Relaxed structures: AgSeO3

Sheets with different numbers of (001) layers were taken from layered AgSeO3, stacked as in the bulk. Indices refer to the conventional cell of the ordered crystal (P-1). Each sheet stands free in vacuum, and its atoms and in-plane lattice relaxed.

AgSeO3 (P-1), relaxed in rev-vdW-DF2 (VASP):
{"group": "P-1", "cell": {"a": 3.781, "b": 5.847, "c": 7.825, "alpha": 109.78, "beta": 94.02, "gamma": 94.23}, "sites": [["Ag", "2i", 0.1848, 0.2758, 0.3578], ["O", "2i", 0.0292, 0.0913, 0.7228], ["O", "2i", 0.035, 0.5819, 0.8534], ["O", "2i", 0.3912, 0.6436, 0.4203], ["Se", "2i", 0.2553, 0.6864, 0.2045]]}

AgSeO3 (P-1), relaxed in vdW-DF3-opt2 (Quantum ESPRESSO):
{"group": "P-1", "cell": {"a": 3.775, "b": 5.838, "c": 7.826, "alpha": 109.95, "beta": 93.87, "gamma": 93.83}, "sites": [["Ag", "2i", 0.1848, 0.275, 0.358], ["O", "2i", 0.031, 0.092, 0.7221], ["O", "2i", 0.0329, 0.5822, 0.8538], ["O", "2i", 0.3912, 0.6429, 0.4194], ["Se", "2i", 0.255, 0.6852, 0.2044]]}

AgSeO3 (P-1), relaxed in r2SCAN+D3(BJ) (GPAW):
{"group": "P-1", "cell": {"a": 3.887, "b": 5.812, "c": 7.512, "alpha": 108.35, "beta": 90.1, "gamma": 97.7}, "sites": [["Ag", "2i", 0.1932, 0.2681, 0.3653], ["O", "2i", 0.01, 0.1045, 0.7177], ["O", "2i", 0.0239, 0.5871, 0.8468], ["O", "2i", 0.3823, 0.6434, 0.4232], ["Se", "2i", 0.2581, 0.6815, 0.2045]]}

A sheet of AgSeO3 (P-1), 1 layer, relaxed in rev-vdW-DF2 (VASP):
10
Lattice="5.5744 0.8184 0 0.2882 3.7301 0 0 0 18.1763" pbc="T T F"
O 2.286 0.637 6.161
Se 3.56 1.637 6.743
O 5.022 4.233 7.335
Ag 0.889 0.789 7.859
O 2.6 1.951 8.281
O 0.63 1.483 9.896
Ag 2.342 2.645 10.317
O 4.071 3.749 10.841
Se 5.245 2.616 11.433
O 0.945 2.797 12.016

A sheet of AgSeO3 (P-1), 1 layer, relaxed in vdW-DF3-opt2 (Quantum ESPRESSO):
10
Lattice="5.5663 0.8259 0 0.2936 3.7241 0 0 0 18.1763" pbc="T T F"
O 2.284 0.628 6.161
Se 3.553 1.625 6.743
O 5.014 4.219 7.341
Ag 0.883 0.781 7.861
O 2.596 1.948 8.275
O 0.635 1.485 9.901
Ag 2.348 2.653 10.315
O 4.077 3.764 10.835
Se 5.244 2.634 11.433
O 0.946 2.805 12.015

A sheet of AgSeO3 (P-1), 1 layer, relaxed in r2SCAN+D3(BJ) (GPAW):
10
Lattice="5.5011 0.884 0 0.3281 3.7311 0 0 0 18.1763" pbc="T T F"
O 2.258 0.62 6.19
Se 3.515 1.608 6.757
O 4.994 4.244 7.39
Ag 0.867 0.787 7.887
O 2.575 1.973 8.256
O 0.648 1.498 9.92
Ag 2.356 2.683 10.29
O 4.059 3.842 10.786
Se 5.21 2.747 11.419
O 0.965 2.85 11.986
